Relaxed structures: Si8C7Ge

One point defect at a time was put into Si8C7Ge: C vacancy (site 3 of 5); Si vacancy (site 4 of 6). The perfect cell has 32 atoms. Its lattice was held, and the atoms relaxed.

Si8C7Ge (Pmm2), relaxed in r2SCAN (our DFT code):
{"group": "Pmm2", "cell": {"a": 3.14, "b": 6.4, "c": 9.055}, "sites": [["C", "1a", 0, 0, 0.9996], ["C", "1b", 0, 0.5, 0.4979], ["C", "1b", 0, 0.5, 0.9995], ["C", "2h", 0.5, 0.2612, 0.2359], ["C", "2h", 0.5, 0.2626, 0.7636], ["Ge", "1a", 0, 0, 0.4965], ["Si", "1c", 0.5, 0, 0.1227], ["Si", "1c", 0.5, 0, 0.6718], ["Si", "1d", 0.5, 0.5, 0.1141], ["Si", "1d", 0.5, 0.5, 0.6253], ["Si", "2g", 0, 0.2573, 0.882], ["Si", "2g", 0, 0.281, 0.3548]]}

Si8C7Ge (Pmm2), relaxed in PBEsol (VASP):
{"group": "Pmm2", "cell": {"a": 3.116, "b": 6.405, "c": 9.084}, "sites": [["C", "1a", 0, 0, 0.9992], ["C", "1b", 0, 0.5, 0.4981], ["C", "1b", 0, 0.5, 0.9995], ["C", "2h", 0.5, 0.2608, 0.2354], ["C", "2h", 0.5, 0.264, 0.7632], ["Ge", "1a", 0, 0, 0.4944], ["Si", "1c", 0.5, 0, 0.123], ["Si", "1c", 0.5, 0, 0.6763], ["Si", "1d", 0.5, 0.5, 0.1141], ["Si", "1d", 0.5, 0.5, 0.6251], ["Si", "2g", 0, 0.2574, 0.8829], ["Si", "2g", 0, 0.2834, 0.3537]]}

Si8C7Ge (Pmm2), relaxed in PBEsol+D3(BJ)-ATM (our DFT code):
{"group": "Pmm2", "cell": {"a": 3.093, "b": 6.37, "c": 9.039}, "sites": [["C", "1a", 0, 0, 0.999], ["C", "1b", 0, 0.5, 0.4982], ["C", "1b", 0, 0.5, 0.9994], ["C", "2h", 0.5, 0.2606, 0.2352], ["C", "2h", 0.5, 0.2645, 0.7631], ["Ge", "1a", 0, 0, 0.4942], ["Si", "1c", 0.5, 0, 0.1231], ["Si", "1c", 0.5, 0, 0.6771], ["Si", "1d", 0.5, 0.5, 0.1142], ["Si", "1d", 0.5, 0.5, 0.6251], ["Si", "2g", 0, 0.2574, 0.883], ["Si", "2g", 0, 0.2838, 0.3535]]}

Si8C7Ge (Pmm2), relaxed in r2SCAN+D3(BJ) (our DFT code):
{"group": "Pmm2", "cell": {"a": 3.125, "b": 6.379, "c": 9.028}, "sites": [["C", "1c", 0.5, 0, 0.9995], ["C", "1d", 0.5, 0.5, 0.498], ["C", "1d", 0.5, 0.5, 0.9995], ["C", "2g", 0, 0.261, 0.2358], ["C", "2g", 0, 0.2629, 0.7635], ["Ge", "1c", 0.5, 0, 0.4961], ["Si", "1a", 0, 0, 0.1228], ["Si", "1a", 0, 0, 0.6727], ["Si", "1b", 0, 0.5, 0.1141], ["Si", "1b", 0, 0.5, 0.6253], ["Si", "2h", 0.5, 0.2573, 0.8822], ["Si", "2h", 0.5, 0.2815, 0.3545]]}

A neutral C vacancy (site 3 of 5) in Si8C7Ge (Pmm2), 32-atom cell, relaxed in r2SCAN (our DFT code):
{"group": "Amm2", "cell": {"a": 6.4, "b": 6.279, "c": 18.111}, "sites": [["C", "2a", 0, 0, 0.0004], ["C", "2a", 0, 0, 0.4973], ["C", "2b", 0.5, 0, 0.0021], ["C", "2b", 0.5, 0, 0.4999], ["C", "2b", 0.5, 0, 0.75], ["C", "8f", 0.2568, 0.2473, 0.6155], ["C", "8f", 0.2597, 0.245, 0.8842], ["Ge", "2a", 0, 0, 0.257], ["Ge", "2a", 0, 0, 0.7522], ["Si", "4c", 0.2533, 0, 0.5565], ["Si", "4c", 0.2542, 0, 0.0582], ["Si", "4c", 0.2827, 0, 0.8225], ["Si", "4c", 0.3102, 0, 0.3302], ["Si", "4d", 0, 0.2469, 0.1635], ["Si", "4d", 0, 0.2471, 0.9388], ["Si", "4e", 0.5, 0.2436, 0.1816], ["Si", "4e", 0.5, 0.2465, 0.9444]]}

A neutral C vacancy (site 3 of 5) in Si8C7Ge (Pmm2), 32-atom cell, relaxed in PBEsol (VASP):
{"group": "Amm2", "cell": {"a": 6.405, "b": 6.232, "c": 18.168}, "sites": [["C", "2a", 0, 0, 0.5024], ["C", "2a", 0, 0, 0.9994], ["C", "2b", 0.5, 0, 0.2501], ["C", "2b", 0.5, 0, 0.4999], ["C", "2b", 0.5, 0, 0.998], ["C", "8f", 0.2582, 0.2477, 0.3842], ["C", "8f", 0.2592, 0.2452, 0.1157], ["Ge", "2a", 0, 0, 0.2473], ["Ge", "2a", 0, 0, 0.7424], ["Si", "4c", 0.2534, 0, 0.4436], ["Si", "4c", 0.2545, 0, 0.9421], ["Si", "4c", 0.2838, 0, 0.1773], ["Si", "4c", 0.3113, 0, 0.6697], ["Si", "4d", 0, 0.2466, 0.8376], ["Si", "4d", 0, 0.2471, 0.0614], ["Si", "4e", 0.5, 0.2411, 0.8184], ["Si", "4e", 0.5, 0.247, 0.0558]]}

A neutral C vacancy (site 3 of 5) in Si8C7Ge (Pmm2), 32-atom cell, relaxed in PBEsol+D3(BJ)-ATM (our DFT code):
{"group": "Amm2", "cell": {"a": 6.37, "b": 6.187, "c": 18.077}, "sites": [["C", "2a", 0, 0, 0.0006], ["C", "2a", 0, 0, 0.4979], ["C", "2b", 0.5, 0, 0.0019], ["C", "2b", 0.5, 0, 0.5002], ["C", "2b", 0.5, 0, 0.7498], ["C", "8f", 0.2588, 0.248, 0.616], ["C", "8f", 0.259, 0.2455, 0.8842], ["Ge", "2a", 0, 0, 0.2578], ["Ge", "2a", 0, 0, 0.7526], ["Si", "4c", 0.2536, 0, 0.5565], ["Si", "4c", 0.2545, 0, 0.0578], ["Si", "4c", 0.284, 0, 0.8227], ["Si", "4c", 0.3116, 0, 0.3298], ["Si", "4d", 0, 0.2461, 0.1623], ["Si", "4d", 0, 0.2473, 0.9386], ["Si", "4e", 0.5, 0.2395, 0.1819], ["Si", "4e", 0.5, 0.2472, 0.9441]]}

A neutral C vacancy (site 3 of 5) in Si8C7Ge (Pmm2), 32-atom cell, relaxed in r2SCAN+D3(BJ) (our DFT code):
{"group": "Amm2", "cell": {"a": 6.379, "b": 6.251, "c": 18.055}, "sites": [["C", "2a", 0, 0, 0.0004], ["C", "2a", 0, 0, 0.4974], ["C", "2b", 0.5, 0, 0.0021], ["C", "2b", 0.5, 0, 0.5], ["C", "2b", 0.5, 0, 0.75], ["C", "8f", 0.2571, 0.2476, 0.6156], ["C", "8f", 0.2595, 0.2451, 0.8842], ["Ge", "2a", 0, 0, 0.2571], ["Ge", "2a", 0, 0, 0.7522], ["Si", "4c", 0.2534, 0, 0.5565], ["Si", "4c", 0.2542, 0, 0.0581], ["Si", "4c", 0.2828, 0, 0.8225], ["Si", "4c", 0.3105, 0, 0.33], ["Si", "4d", 0, 0.2466, 0.1634], ["Si", "4d", 0, 0.2472, 0.9387], ["Si", "4e", 0.5, 0.2427, 0.1816], ["Si", "4e", 0.5, 0.2467, 0.9443]]}

A neutral Si vacancy (site 4 of 6) in Si8C7Ge (Pmm2), 32-atom cell, relaxed in r2SCAN (our DFT code):
{"group": "Amm2", "cell": {"a": 6.4, "b": 6.279, "c": 18.111}, "sites": [["C", "4c", 0.2342, 0, 0.1262], ["C", "4c", 0.2582, 0, 0.8706], ["C", "4c", 0.2598, 0, 0.6319], ["C", "4c", 0.2652, 0, 0.3664], ["C", "4d", 0, 0.2492, 0.7505], ["C", "4e", 0.5, 0.2222, 0.7538], ["C", "4e", 0.5, 0.25, 0.5019], ["Ge", "4d", 0, 0.2373, 0.5028], ["Si", "2a", 0, 0, 0.1891], ["Si", "2a", 0, 0, 0.4084], ["Si", "2a", 0, 0, 0.6894], ["Si", "2a", 0, 0, 0.9166], ["Si", "2b", 0.5, 0, 0.4377], ["Si", "2b", 0.5, 0, 0.6908], ["Si", "2b", 0.5, 0, 0.9381], ["Si", "8f", 0.259, 0.2481, 0.807], ["Si", "8f", 0.2828, 0.2478, 0.0752]]}

A neutral Si vacancy (site 4 of 6) in Si8C7Ge (Pmm2), 32-atom cell, relaxed in PBEsol (VASP):
{"group": "Amm2", "cell": {"a": 6.405, "b": 6.232, "c": 18.168}, "sites": [["C", "4c", 0.2344, 0, 0.3732], ["C", "4c", 0.2592, 0, 0.8679], ["C", "4c", 0.2599, 0, 0.6295], ["C", "4c", 0.2666, 0, 0.1334], ["C", "4d", 0, 0.2492, 0.749], ["C", "4e", 0.5, 0.2268, 0.7472], ["C", "4e", 0.5, 0.25, 0.9981], ["Ge", "4d", 0, 0.2366, 0.997], ["Si", "2a", 0, 0, 0.0925], ["Si", "2a", 0, 0, 0.3106], ["Si", "2a", 0, 0, 0.5842], ["Si", "2a", 0, 0, 0.8105], ["Si", "2b", 0.5, 0, 0.0623], ["Si", "2b", 0.5, 0, 0.562], ["Si", "2b", 0.5, 0, 0.8092], ["Si", "8f", 0.2597, 0.2485, 0.6931], ["Si", "8f", 0.2837, 0.2479, 0.4246]]}

A neutral Si vacancy (site 4 of 6) in Si8C7Ge (Pmm2), 32-atom cell, relaxed in PBEsol+D3(BJ)-ATM (our DFT code):
{"group": "Amm2", "cell": {"a": 6.37, "b": 6.187, "c": 18.077}, "sites": [["C", "4c", 0.2362, 0, 0.1276], ["C", "4c", 0.2587, 0, 0.6321], ["C", "4c", 0.2608, 0, 0.8703], ["C", "4c", 0.2671, 0, 0.3668], ["C", "4d", 0, 0.2491, 0.7512], ["C", "4e", 0.5, 0.2287, 0.7522], ["C", "4e", 0.5, 0.25, 0.5019], ["Ge", "4d", 0, 0.2372, 0.5031], ["Si", "2a", 0, 0, 0.1897], ["Si", "2a", 0, 0, 0.4074], ["Si", "2a", 0, 0, 0.6895], ["Si", "2a", 0, 0, 0.9152], ["Si", "2b", 0.5, 0, 0.4377], ["Si", "2b", 0.5, 0, 0.6906], ["Si", "2b", 0.5, 0, 0.938], ["Si", "8f", 0.26, 0.2488, 0.8067], ["Si", "8f", 0.2843, 0.2477, 0.0755]]}

A neutral Si vacancy (site 4 of 6) in Si8C7Ge (Pmm2), 32-atom cell, relaxed in r2SCAN+D3(BJ) (our DFT code):
{"group": "Amm2", "cell": {"a": 6.379, "b": 6.251, "c": 18.055}, "sites": [["C", "4c", 0.2353, 0, 0.1267], ["C", "4c", 0.2587, 0, 0.8705], ["C", "4c", 0.2595, 0, 0.6319], ["C", "4c", 0.2655, 0, 0.3664], ["C", "4d", 0, 0.2491, 0.7506], ["C", "4e", 0.5, 0.223, 0.7534], ["C", "4e", 0.5, 0.25, 0.5018], ["Ge", "4d", 0, 0.2376, 0.5028], ["Si", "2a", 0, 0, 0.1892], ["Si", "2a", 0, 0, 0.4084], ["Si", "2a", 0, 0, 0.6894], ["Si", "2a", 0, 0, 0.9164], ["Si", "2b", 0.5, 0, 0.4377], ["Si", "2b", 0.5, 0, 0.6905], ["Si", "2b", 0.5, 0, 0.9381], ["Si", "8f", 0.259, 0.2482, 0.807], ["Si", "8f", 0.283, 0.2477, 0.0753]]}
